Crystal record: RhNiCu4 (P4/mmm)

The starting structure is a calculated one from the Alexandria database (agm005796956).

Method
We optimised the atoms and lattice with plane-wave PBEsol in VASP, keeping the symmetry. We then ran the hybrid HSE06 (VASP) on the result. For comparison we relaxed it with the machine-learned potential MACE-MPA-0.

Computing times, on virtual CPUs of a shared Intel Xeon server
Method | k-points | One run
PBEsol (VASP) | 14×14×4 | not given
r2SCAN (VASP) | 14×14×4 | not given
mBEEF (VASP) | 14×14×4 | not given
HSE06 (VASP) | 14×14×4 | not given
MACE-MPA-0 | n/a | under 1 s on 1 CPU
PBEsol+DMFT (w2dynamics) | 14×14×4 | 4.5 min on 16 CPUs
One run is the wall time to compute the 6-atom cell from scratch, at fixed geometry with those k-points, plus any analysis of its bands, orbitals and charges, which differs between methods. HSE06 (VASP) takes its exact exchange from every second k-point along each axis. DMFT's k-points and times are for primitive cells, which can have fewer atoms, and one run covers its bands and all the iterations of its loop.

The properties listed below are for a state with no moment on Ni. HSE06 tends to make a metal's bands too wide and its moments too large, so a GGA is often nearer to measurement. The density of states is a broadened average over interpolated bands, and can be 20% or more from the value at the Fermi level itself.

Structure
data_RhNiCu4
_symmetry_space_group_name_H-M 'P4/mmm'
_symmetry_Int_Tables_number 123
_cell_length_a 2.566
_cell_length_b 2.566
_cell_length_c 10.576
_cell_angle_alpha 90
_cell_angle_beta 90
_cell_angle_gamma 90
loop_
_atom_site_label
_atom_site_fract_x
_atom_site_fract_y
_atom_site_fract_z
Ni1 0 0 0
Cu1 0 0 0.3217
Cu2 0.5 0.5 0.1573
Rh1 0.5 0.5 0.5

Stability
At 0 K, PBEsol finds no imaginary vibration at the zone centre. In PBEsol it is unstable against its elements.

Properties
Formation energy (eV/atom): PBEsol gives 0.055, MACE-MPA-0 gives 0.050
Volume per atom (Å³): PBEsol gives 11.61, MACE-MPA-0 gives 12.28
Bulk modulus (GPa): PBEsol gives 193, MACE-MPA-0 gives 150
Density of states at E_F (states/eV per atom): PBEsol gives 0.84, HSE06 gives 0.41
Shear modulus (GPa): PBEsol gives 66, MACE-MPA-0 gives 58
Debye temperature from elasticity (K): PBEsol gives 381, MACE-MPA-0 gives 359
Highest phonon at Γ (cm⁻¹): PBEsol gives 275, MACE-MPA-0 gives 243

It has no band gap in PBEsol, and the states at the Fermi level are mainly Rh d, Ni d and Cu d. It has none in HSE06 either. Dynamical mean-field theory (PBEsol+DMFT in w2dynamics; U = 8.5 eV and J = 0.93 eV on Ni d; U = 4.5 eV and J = 0.67 eV on Rh d) describes the paramagnet at 600 K. Such results depend on U and J. The paramagnet is a Fermi liquid. It has a mass enhancement of 1.4 and no large unscreened d moment.